Relaxed structures: Hf2Ti5N7

Biaxial strain was applied to Hf2Ti5N7 in the (001) plane. Positive strain is tensile. Indices refer to the conventional cell of the ordered crystal (Immm). On the cubic axes of the simpler crystal in which Ti and Hf aren't told apart, (001) is of the type {110}. The atoms and the rest of the lattice relaxed, so that the only stress is the imposed one.

Hf2Ti5N7 (Immm), -1.2% biaxial strain in the (001) plane, relaxed in PBEsol (VASP):
{"group": "Immm", "cell": {"a": 3.005, "b": 4.261, "c": 21.414}, "sites": [["Hf", "4i", 0, 0, 0.2893], ["N", "2d", 0, 0.5, 0], ["N", "4j", 0, 0.5, 0.1377], ["N", "4j", 0, 0.5, 0.2884], ["N", "4j", 0, 0.5, 0.4311], ["Ti", "2a", 0, 0, 0], ["Ti", "4i", 0, 0, 0.1374], ["Ti", "4i", 0, 0, 0.4308]]}

Hf2Ti5N7 (Immm), -2.4% biaxial strain in the (001) plane, relaxed in PBEsol (VASP):
{"group": "Immm", "cell": {"a": 2.968, "b": 4.209, "c": 21.6}, "sites": [["Hf", "4i", 0, 0, 0.2895], ["N", "2d", 0, 0.5, 0], ["N", "4j", 0, 0.5, 0.1374], ["N", "4j", 0, 0.5, 0.2884], ["N", "4j", 0, 0.5, 0.4312], ["Ti", "2a", 0, 0, 0], ["Ti", "4i", 0, 0, 0.1373], ["Ti", "4i", 0, 0, 0.4307]]}

Hf2Ti5N7 (Immm), -3.6% biaxial strain in the (001) plane, relaxed in PBEsol (VASP):
{"group": "Immm", "cell": {"a": 2.932, "b": 4.157, "c": 21.797}, "sites": [["Hf", "4i", 0, 0, 0.2896], ["N", "2d", 0, 0.5, 0], ["N", "4j", 0, 0.5, 0.1372], ["N", "4j", 0, 0.5, 0.2885], ["N", "4j", 0, 0.5, 0.4312], ["Ti", "2a", 0, 0, 0], ["Ti", "4i", 0, 0, 0.1372], ["Ti", "4i", 0, 0, 0.4306]]}

Hf2Ti5N7 (Immm), -3.6% biaxial strain in the (001) plane, other dimensions held, relaxed in PBEsol (VASP):
{"group": "Immm", "cell": {"a": 2.932, "b": 4.157, "c": 21.24}, "sites": [["Hf", "4i", 0, 0, 0.2892], ["N", "2d", 0, 0.5, 0], ["N", "4j", 0, 0.5, 0.1372], ["N", "4j", 0, 0.5, 0.2889], ["N", "4j", 0, 0.5, 0.4311], ["Ti", "2a", 0, 0, 0], ["Ti", "4i", 0, 0, 0.1376], ["Ti", "4i", 0, 0, 0.4309]]}
